Relaxed structures: In3AlAs2Sb2

One point defect at a time was put into In3AlAs2Sb2: Al vacancy; As vacancy (next to 2 Al and 2 In); Sb-on-In antisite (site 2 of 3). The perfect cell has 32 atoms. Its lattice was held, and the atoms relaxed.

In3AlAs2Sb2 (P1), relaxed in r2SCAN:
32
Lattice="5.9324 -2.198 7.5044 7.2734 6.5939 -0.018 -1.341 8.7919 7.5224" pbc="T T T"
In 7.172 6.595 0.094
In 3.429 2.197 2.022
As 6.048 6.594 2.517
Al 6.688 4.396 3.653
Al 6.688 8.792 3.653
As 1.832 2.197 4.141
As 9.105 4.395 4.123
As 1.832 6.593 4.141
In 2.509 4.395 5.474
In 9.782 6.593 5.456
In 2.509 8.791 5.474
Sb 5.284 0.001 5.952
Sb 5.284 4.397 5.952
Sb 5.284 8.793 5.952
In 5.831 2.199 7.617
In 5.831 6.595 7.617
In 5.831 10.991 7.617
Sb 8.616 2.197 7.999
Sb 8.616 6.593 7.999
Sb 1.342 8.791 8.017
Sb 8.616 10.989 7.999
In 9.362 4.395 9.527
In 2.088 6.593 9.545
In 9.362 8.791 9.527
As 4.707 2.198 10.04
As 4.707 6.594 10.04
As 4.707 10.99 10.04
Al 5.347 4.396 11.176
Al 5.347 8.792 11.176
As 7.764 8.791 11.645
In 8.442 10.989 12.979
Sb 11.216 10.991 13.457

In3AlAs2Sb2 (P1), relaxed in PBEsol:
32
Lattice="5.909 -2.1899 7.4716 7.2473 6.5696 -0.02 -1.3383 8.7594 7.4916" pbc="T T T"
In 7.143 6.572 0.098
In 3.42 2.189 2.016
As 6.023 6.57 2.506
Al 6.663 4.38 3.633
Al 6.663 8.76 3.633
As 1.831 2.189 4.121
As 9.078 4.378 4.101
As 1.831 6.568 4.121
In 9.748 6.569 5.43
In 2.5 4.379 5.45
In 2.5 8.759 5.45
Sb 5.264 0.002 5.926
Sb 5.264 4.382 5.926
Sb 5.264 8.761 5.926
In 5.805 2.192 7.59
In 5.805 6.572 7.59
In 5.805 10.952 7.59
Sb 8.577 2.188 7.958
Sb 8.577 6.568 7.958
Sb 1.33 8.758 7.978
Sb 8.577 10.948 7.958
In 9.329 4.379 9.488
In 2.081 6.568 9.508
In 9.329 8.758 9.488
As 4.685 2.19 9.998
As 4.685 6.57 9.998
As 4.685 10.949 9.998
Al 5.324 4.38 11.125
Al 5.324 8.76 11.125
As 7.74 8.758 11.593
In 8.409 10.949 12.922
Sb 11.173 10.951 13.398

A neutral Al vacancy in In3AlAs2Sb2 (P1), 32-atom cell, relaxed in r2SCAN:
31
Lattice="5.9324 -2.198 7.5044 7.2734 6.5939 -0.018 -1.341 8.7919 7.5224" pbc="T T T"
In 3.459 2.253 2.04
As 6.053 6.66 2.48
Al 6.68 4.47 3.601
Al 6.687 8.794 3.688
As 9.108 4.381 4.137
As 1.843 2.183 4.161
As 1.829 6.612 4.166
In 9.907 6.571 5.435
In 2.5 8.913 5.418
In 2.526 4.406 5.476
Sb 5.467 -0.011 5.645
Sb 5.305 4.406 5.953
Sb 5.277 8.796 6.022
In 5.806 2.09 7.547
In 13.135 4.487 7.545
In 5.812 6.578 7.744
In 5.758 11.023 7.77
Sb 8.603 2.228 7.939
Sb 8.645 6.632 7.982
Sb 1.38 8.782 8.024
Sb 8.572 10.946 7.996
In 9.352 4.411 9.548
In 2.137 6.54 9.586
In 9.33 8.788 9.679
As 4.71 2.128 10.007
As 4.705 6.513 10.145
As 4.673 11.073 10.168
Al 5.336 4.325 11.12
As 7.487 8.784 11.582
In 8.449 10.869 12.889
Sb 11.233 10.987 13.458

A neutral Al vacancy in In3AlAs2Sb2 (P1), 32-atom cell, relaxed in PBEsol:
31
Lattice="5.909 -2.1899 7.4716 7.2473 6.5696 -0.02 -1.3383 8.7594 7.4916" pbc="T T T"
In 3.473 2.245 2.03
As 6.026 6.629 2.45
Al 6.653 4.438 3.572
Al 6.658 8.757 3.665
As 1.844 2.176 4.14
As 9.085 4.37 4.124
As 1.816 6.589 4.156
In 9.927 6.551 5.409
In 2.474 8.893 5.385
Sb 5.532 -0.016 5.53
In 2.523 4.389 5.457
Sb 5.292 4.39 5.935
Sb 5.241 8.765 5.998
In 5.771 2.051 7.495
In 13.082 4.486 7.485
In 5.784 6.55 7.728
In 5.725 10.977 7.754
Sb 8.563 2.215 7.901
Sb 8.613 6.619 7.935
Sb 1.37 8.742 7.999
Sb 8.533 10.919 7.969
In 9.305 4.401 9.506
In 2.17 6.504 9.565
In 9.259 8.758 9.663
As 4.667 2.128 9.96
As 4.728 6.585 10.165
As 4.677 10.962 10.174
Al 5.302 4.332 11.055
As 7.341 8.747 11.53
In 8.402 10.805 12.813
Sb 11.177 10.938 13.397

A neutral As vacancy (next to 2 Al and 2 In) in In3AlAs2Sb2 (P1), 32-atom cell, relaxed in r2SCAN:
31
Lattice="5.9324 -2.198 7.5044 7.2734 6.5939 -0.018 -1.341 8.7919 7.5224" pbc="T T T"
In 3.398 2.253 1.971
As 5.963 6.404 2.458
Al 6.682 4.291 3.662
Al 6.828 8.18 3.911
As 9.098 4.374 4.147
As 1.62 6.56 4.052
As 1.881 2.181 4.168
In 2.39 8.8 5.335
In 2.474 4.489 5.494
In 9.815 6.531 5.546
Sb 5.343 0.017 5.89
Sb 5.207 8.752 5.913
Sb 5.287 4.371 5.985
In 13.103 4.418 7.563
In 5.996 6.596 7.629
In 5.892 10.944 7.593
In 5.484 2.13 7.791
Sb 1.334 8.839 7.949
Sb 8.363 2.241 8.021
Sb 8.675 10.917 8.049
Sb 8.815 6.92 8.165
In 9.227 4.478 9.457
In 2.014 6.636 9.494
In 10.321 9.17 9.648
As 4.652 6.696 9.971
As 4.691 10.96 9.987
Al 5.455 8.819 11.11
Al 5.076 4.554 11.168
As 7.928 8.816 11.428
In 8.296 10.908 13.016
Sb 11.096 10.967 13.516

A neutral As vacancy (next to 2 Al and 2 In) in In3AlAs2Sb2 (P1), 32-atom cell, relaxed in PBEsol:
31
Lattice="5.909 -2.1899 7.4716 7.2473 6.5696 -0.02 -1.3383 8.7594 7.4916" pbc="T T T"
In 3.386 2.257 1.956
As 5.925 6.376 2.438
Al 6.658 4.278 3.654
Al 6.79 8.188 3.859
As 1.613 6.523 4.03
As 1.885 2.184 4.15
As 9.076 4.363 4.133
In 2.366 8.762 5.303
In 2.475 4.472 5.485
In 9.768 6.522 5.529
Sb 5.324 0.021 5.86
Sb 5.173 8.713 5.882
Sb 5.277 4.333 5.986
In 13.041 4.399 7.525
In 5.983 6.573 7.593
In 5.865 10.888 7.561
In 5.456 2.092 7.794
Sb 1.317 8.814 7.91
Sb 8.321 2.242 7.975
Sb 8.644 10.842 8.031
Sb 8.788 6.948 8.15
In 9.182 4.482 9.403
In 1.995 6.608 9.442
In 10.335 9.157 9.656
As 4.625 6.668 9.918
As 4.669 10.918 9.945
Al 5.044 4.517 11.106
Al 5.441 8.779 11.054
As 7.923 8.775 11.341
In 8.258 10.856 12.95
Sb 11.05 10.916 13.459

A neutral Sb-on-In antisite (site 2 of 3) in In3AlAs2Sb2 (P1), 32-atom cell, relaxed in r2SCAN:
32
Lattice="5.9324 -2.198 7.5044 7.2734 6.5939 -0.018 -1.341 8.7919 7.5224" pbc="T T T"
In 7.181 6.55 0.135
In 3.397 2.201 2.007
As 6.084 6.592 2.558
Al 6.67 4.351 3.652
Al 6.668 8.834 3.66
As 1.792 2.378 4.097
As 9.07 4.215 4.069
As 1.838 6.636 4.112
Sb 9.791 6.595 5.368
In 2.509 4.491 5.481
In 2.504 8.787 5.485
Sb 5.386 0.001 6.033
Sb 5.282 4.396 5.955
Sb 5.279 8.8 5.96
In 5.848 6.598 7.603
In 5.807 10.996 7.628
In 5.843 2.242 7.658
Sb 8.627 2.21 7.99
Sb 8.644 6.59 8.018
Sb 1.345 8.768 8.032
Sb 8.587 11 7.979
In 9.414 4.378 9.535
In 2.101 6.567 9.543
In 9.36 8.83 9.517
As 4.718 6.59 10.035
As 4.665 10.968 10.041
As 4.686 2.227 10.05
Al 5.35 4.41 11.184
Al 5.335 8.783 11.178
As 7.753 8.743 11.624
In 8.436 10.895 12.975
Sb 11.207 10.989 13.458

A neutral Sb-on-In antisite (site 2 of 3) in In3AlAs2Sb2 (P1), 32-atom cell, relaxed in PBEsol:
32
Lattice="5.909 -2.1899 7.4716 7.2473 6.5696 -0.02 -1.3383 8.7594 7.4916" pbc="T T T"
In 7.126 6.53 0.119
In 3.401 2.182 1.984
As 6.053 6.567 2.537
Al 6.641 4.349 3.625
Al 6.645 8.776 3.645
As 9.057 4.242 4.047
As 1.814 2.318 4.088
As 1.838 6.592 4.103
Sb 9.752 6.566 5.385
In 2.506 4.453 5.476
In 2.497 8.754 5.454
Sb 5.269 4.383 5.927
Sb 5.26 8.77 5.935
Sb 5.367 0.011 5.982
In 5.803 2.236 7.624
In 5.807 6.577 7.571
In 5.78 10.959 7.592
Sb 8.579 2.197 7.957
Sb 8.588 6.575 8.016
Sb 1.315 8.743 7.976
Sb 8.551 10.96 7.957
In 9.37 4.354 9.497
In 2.101 6.564 9.486
In 9.339 8.806 9.491
As 4.681 2.201 10.016
As 4.697 6.562 9.99
As 4.655 10.938 9.994
Al 5.329 4.386 11.129
Al 5.312 8.754 11.102
As 7.725 8.721 11.577
In 8.404 10.875 12.925
Sb 11.165 10.945 13.391
